Relaxed structures: Rh2ZnSn4

One point defect at a time was put into Rh2ZnSn4: Sn-on-Zn antisite; Sn interstitial. The perfect cell has 28 atoms. Its lattice was held, and the atoms relaxed.

A neutral Sn-on-Zn antisite in Rh2ZnSn4 (R-3m), 28-atom cell, relaxed in r2SCAN:
{"group": "R-3m", "cell": {"a": 8.668, "c": 26.848}, "sites": [["Rh", "6c", 0, 0, 0.0977], ["Rh", "18h", 0.0025, 0.5013, 0.096], ["Sn", "3a", 0, 0, 0], ["Sn", "6c", 0, 0, 0.1989], ["Sn", "6c", 0, 0, 0.3876], ["Sn", "18h", 0.0015, 0.5008, 0.1999], ["Sn", "18h", 0.0107, 0.5054, 0.3914], ["Zn", "9e", 0, 0.5, 0]]}

A neutral Sn-on-Zn antisite in Rh2ZnSn4 (R-3m), 28-atom cell, relaxed in PBEsol:
{"group": "R-3m", "cell": {"a": 8.618, "c": 26.728}, "sites": [["Rh", "6c", 0, 0, 0.0977], ["Rh", "18h", 0.0026, 0.5013, 0.0959], ["Sn", "3a", 0, 0, 0], ["Sn", "6c", 0, 0, 0.199], ["Sn", "6c", 0, 0, 0.3868], ["Sn", "18h", 0.0015, 0.5007, 0.2], ["Sn", "18h", 0.0113, 0.5056, 0.3907], ["Zn", "9e", 0, 0.5, 0]]}

A neutral Sn interstitial in Rh2ZnSn4 (R-3m), 28-atom cell, relaxed in r2SCAN:
29
Lattice="8.6682 0 0 4.3341 -7.5069 0 4.3341 2.5023 -8.9494" pbc="T T T"
Zn 13.011 -4.919 -8.875
Sn 17.085 -4.86 -8.892
Zn 15.099 -1.302 -8.875
Zn 10.819 -1.242 -8.904
Sn 12.939 -2.466 -7.44
Sn 8.6 -2.347 -7.346
Sn 10.666 1.233 -7.346
Sn 6.457 1.277 -7.281
Rh 10.782 -1.22 -6.355
Rh 8.602 -4.966 -6.284
Rh 12.919 -4.948 -6.312
Rh 6.41 -1.207 -6.312
Sn 6.42 -3.707 -5.359
Sn 10.768 -3.708 -5.353
Sn 4.261 0.036 -5.353
Sn 8.577 0.053 -5.311
Sn 10.768 -1.212 -3.701
Sn 8.621 -4.977 -3.579
Sn 12.893 -4.958 -3.545
Sn 6.407 -1.18 -3.545
Rh 6.432 -3.714 -2.642
Rh 8.649 0.011 -2.557
Rh 10.785 -3.616 -2.49
Rh 4.19 -0.025 -2.49
Sn 10.647 -6.147 -1.571
Sn 6.474 -6.069 -1.535
Sn 8.493 -2.572 -1.535
Sn 4.44 -2.563 -1.412
Zn 2.168 -1.251 -0.989

A neutral Sn interstitial in Rh2ZnSn4 (R-3m), 28-atom cell, relaxed in PBEsol:
29
Lattice="8.6182 0 0 4.3091 -7.4636 0 4.3091 2.4879 -8.9093" pbc="T T T"
Sn 16.992 -4.835 -8.853
Zn 10.757 -1.235 -8.863
Zn 12.929 -4.898 -8.837
Zn 15.016 -1.284 -8.837
Sn 12.869 -2.454 -7.43
Sn 8.55 -2.33 -7.332
Sn 10.602 1.224 -7.332
Sn 6.419 1.269 -7.262
Rh 8.549 -4.936 -6.257
Rh 12.844 -4.92 -6.285
Rh 6.373 -1.2 -6.285
Rh 10.723 -1.215 -6.332
Sn 6.381 -3.684 -5.337
Sn 10.705 -3.688 -5.328
Sn 4.237 0.037 -5.328
Sn 8.529 0.051 -5.289
Sn 10.707 -1.206 -3.691
Sn 8.572 -4.949 -3.561
Sn 12.817 -4.934 -3.526
Sn 6.373 -1.17 -3.526
Rh 6.391 -3.69 -2.632
Rh 10.723 -3.592 -2.479
Rh 4.163 -0.027 -2.479
Rh 8.607 0.006 -2.543
Sn 10.581 -6.109 -1.547
Sn 6.444 -6.025 -1.498
Sn 8.44 -2.568 -1.498
Sn 4.415 -2.549 -1.379
Zn 2.146 -1.239 -1.002
